Relaxed structures: FeIr8

Films of FeIr8 were cut with (100) or (110) faces. Each has the bulk's composition, and bare surfaces. Indices refer to the conventional cell of the ordered crystal (I4/mmm). On the cubic axes of the simpler crystal in which Fe and Ir aren't told apart, (100) is of the type {110} and (110) is of the type {100}. The in-plane lattice was held at the bulk's, and all atoms relaxed.

The (100) surface of FeIr8 (I4/mmm), 8.1 Å film, spin-polarized, relaxed in r2SCAN (doubtful):
18
Lattice="3.8265 0 0 0 8.1185 0 0 0 19.7477" pbc="T T F"
Ir 0 0 6.59
Ir 0 2.772 6.641
Ir 0 5.347 6.641
Ir 1.913 1.353 7.798
Ir 1.913 6.765 7.798
Fe 1.913 4.059 7.857
Ir 0 0 9.202
Ir 0 2.707 9.205
Ir 0 5.412 9.205
Ir 1.913 1.352 10.542
Ir 1.913 4.059 10.546
Ir 1.913 6.766 10.542
Fe 0 0 11.891
Ir 0 2.706 11.95
Ir 0 5.413 11.95
Ir 1.913 1.287 13.107
Ir 1.913 6.831 13.107
Ir 1.913 4.059 13.158

The (100) surface of FeIr8 (I4/mmm), 8.1 Å film, spin-polarized, relaxed in PBEsol:
18
Lattice="3.8016 0 0 0 8.0624 0 0 0 19.7477" pbc="T T F"
Ir 0 0 6.602
Ir 0 2.757 6.661
Ir 0 5.306 6.661
Ir 1.901 1.362 7.809
Ir 1.901 6.7 7.809
Fe 1.901 4.031 7.922
Ir 0 0 9.193
Ir 0 2.7 9.207
Ir 0 5.362 9.207
Ir 1.901 1.331 10.54
Ir 1.901 6.731 10.54
Ir 1.901 4.031 10.554
Fe 0 0 11.825
Ir 0 2.669 11.939
Ir 0 5.393 11.939
Ir 1.901 1.274 13.086
Ir 1.901 4.031 13.146
Ir 1.901 6.788 13.086

The (110) surface of FeIr8 (I4/mmm), 11.4 Å film, spin-polarized, relaxed in r2SCAN:
18
Lattice="3.8265 0 0 -1.9133 5.7406 0 0 0 22.4819" pbc="T T F"
Ir 0 0 6.579
Ir 1.913 1.874 6.558
Ir 0 3.867 6.558
Fe 1.913 0 8.375
Ir 0 1.913 8.352
Ir 1.913 3.828 8.352
Ir 0 0 10.272
Ir 1.913 1.917 10.276
Ir 0 3.824 10.276
Ir 1.913 0 12.21
Ir 0 1.917 12.206
Ir 1.913 3.824 12.206
Fe 0 0 14.107
Ir 1.913 1.913 14.13
Ir 0 3.828 14.13
Ir 1.913 0 15.903
Ir 0 1.874 15.924
Ir 1.913 3.867 15.924

The (110) surface of FeIr8 (I4/mmm), 11.4 Å film, spin-polarized, relaxed in PBEsol:
18
Lattice="3.8016 0 0 -1.9008 5.701 0 0 0 22.4819" pbc="T T F"
Ir 0 0 6.614
Ir 1.901 1.86 6.584
Ir 0 3.841 6.584
Fe 1.901 0 8.382
Ir 0 1.889 8.375
Ir 1.901 3.812 8.375
Ir 0 0 10.268
Ir 1.901 1.896 10.276
Ir 0 3.805 10.276
Ir 1.901 0 12.214
Ir 0 1.896 12.206
Ir 1.901 3.805 12.206
Fe 0 0 14.1
Ir 1.901 1.889 14.107
Ir 0 3.812 14.107
Ir 1.901 0 15.867
Ir 0 1.86 15.898
Ir 1.901 3.841 15.898
